Relaxed structures: RbNbO3

In RbNbO3, a fraction x of the Nb atoms was replaced by Ta. Every composition used one cell of 10 atoms with 2 of these sites, and the atoms and the lattice relaxed.

RbTaO3 (P4mm), relaxed in PBE (GPAW):
{"group": "P4mm", "cell": {"a": 3.851, "c": 5.757}, "sites": [["O", "1a", 0, 0, 0.6289], ["O", "2c", 0, 0.5, 0.0308], ["Rb", "1b", 0.5, 0.5, 0.4317], ["Ta", "1a", 0, 0, 0.943]]}
